Relaxed structures: FeB4

In FeB4, one Fe atom in 8 was replaced by Mn, Co or Mo. All runs used one cell of 40 atoms, in which the atoms and the lattice relaxed.

FeB4 (Pnnm), relaxed in PBE (VASP):
{"group": "Pnnm", "cell": {"a": 4.521, "b": 5.282, "c": 3.006}, "sites": [["B", "4g", 0.1605, 0.1266, 0.5], ["B", "4g", 0.2493, 0.8128, 0.5], ["Fe", "2d", 0, 0.5, 0.5]]}

FeB4 (Pnnm), relaxed in revTPSS (VASP):
{"group": "Pnnm", "cell": {"a": 4.466, "b": 5.275, "c": 2.986}, "sites": [["B", "4g", 0.1622, 0.1259, 0.5], ["B", "4g", 0.2489, 0.3118, 0], ["Fe", "2d", 0, 0.5, 0.5]]}

Mn substituting for Fe in FeB4 (Pnnm), 1 in 8, relaxed in PBE (VASP):
{"group": "C2/m", "cell": {"a": 9.05, "b": 12.027, "c": 6.955, "beta": 130.55}, "sites": [["B", "4i", 0.1039, 0.5, 0.3716], ["B", "4i", 0.1058, 0, 0.3722], ["B", "4i", 0.2195, 0.5, 0.687], ["B", "4i", 0.2196, 0, 0.6856], ["B", "8j", 0.0324, 0.1244, 0.8132], ["B", "8j", 0.0331, 0.3749, 0.8138], ["B", "8j", 0.1052, 0.25, 0.3722], ["B", "8j", 0.2191, 0.2502, 0.6868], ["B", "8j", 0.2329, 0.375, 0.1281], ["B", "8j", 0.2332, 0.1244, 0.127], ["Fe", "2b", 0, 0.5, 0], ["Fe", "4g", 0, 0.2498, 0], ["Fe", "4h", 0, 0.1255, 0.5], ["Fe", "4h", 0, 0.3744, 0.5], ["Mn", "2a", 0, 0, 0]]}

Co substituting for Fe in FeB4 (Pnnm), 1 in 8, relaxed in PBE (VASP):
{"group": "C2/m", "cell": {"a": 9.072, "b": 11.98, "c": 6.963, "beta": 130.61}, "sites": [["B", "4i", 0.1098, 0, 0.3787], ["B", "4i", 0.1107, 0.5, 0.3753], ["B", "4i", 0.2189, 0, 0.6896], ["B", "4i", 0.219, 0.5, 0.6877], ["B", "8j", 0.03, 0.3745, 0.8116], ["B", "8j", 0.0316, 0.1244, 0.8123], ["B", "8j", 0.1076, 0.2497, 0.374], ["B", "8j", 0.2191, 0.2499, 0.6882], ["B", "8j", 0.233, 0.3753, 0.1241], ["B", "8j", 0.2359, 0.1253, 0.1268], ["Co", "2a", 0, 0, 0], ["Fe", "2b", 0, 0.5, 0], ["Fe", "4g", 0, 0.2485, 0], ["Fe", "4h", 0, 0.1255, 0.5], ["Fe", "4h", 0, 0.3748, 0.5]]}

Mo substituting for Fe in FeB4 (Pnnm), 1 in 8, relaxed in PBE (VASP):
{"group": "C2/m", "cell": {"a": 9.227, "b": 11.924, "c": 7.048, "beta": 130.62}, "sites": [["B", "4i", 0.0319, 0.5, 0.3099], ["B", "4i", 0.0328, 0, 0.3256], ["B", "4i", 0.2251, 0.5, 0.6134], ["B", "4i", 0.2369, 0, 0.6331], ["B", "8j", 0.0336, 0.2498, 0.3135], ["B", "8j", 0.1041, 0.3738, 0.8733], ["B", "8j", 0.1148, 0.1256, 0.8732], ["B", "8j", 0.2182, 0.3726, 0.1868], ["B", "8j", 0.2298, 0.1256, 0.1933], ["B", "8j", 0.2337, 0.2497, 0.6248], ["Fe", "2b", 0, 0.5, 0], ["Fe", "4g", 0, 0.2389, 0], ["Fe", "4h", 0, 0.1276, 0.5], ["Fe", "4h", 0, 0.3727, 0.5], ["Mo", "2a", 0, 0, 0]]}

Mo substituting for Fe in FeB4 (Pnnm), 1 in 8, relaxed in revTPSS (VASP):
{"group": "C2/m", "cell": {"a": 9.125, "b": 11.835, "c": 7.016, "beta": 130.35}, "sites": [["B", "4i", 0.0308, 0, 0.3092], ["B", "4i", 0.0317, 0.5, 0.3246], ["B", "4i", 0.2244, 0, 0.6129], ["B", "4i", 0.2356, 0.5, 0.6323], ["B", "8j", 0.0324, 0.2504, 0.3127], ["B", "8j", 0.1035, 0.1264, 0.8745], ["B", "8j", 0.1151, 0.3741, 0.8735], ["B", "8j", 0.2175, 0.1276, 0.1878], ["B", "8j", 0.2302, 0.3741, 0.194], ["B", "8j", 0.2327, 0.2501, 0.6236], ["Fe", "2a", 0, 0, 0], ["Fe", "4g", 0, 0.2606, 0], ["Fe", "4h", 0, 0.1271, 0.5], ["Fe", "4h", 0, 0.3727, 0.5], ["Mo", "2b", 0, 0.5, 0]]}
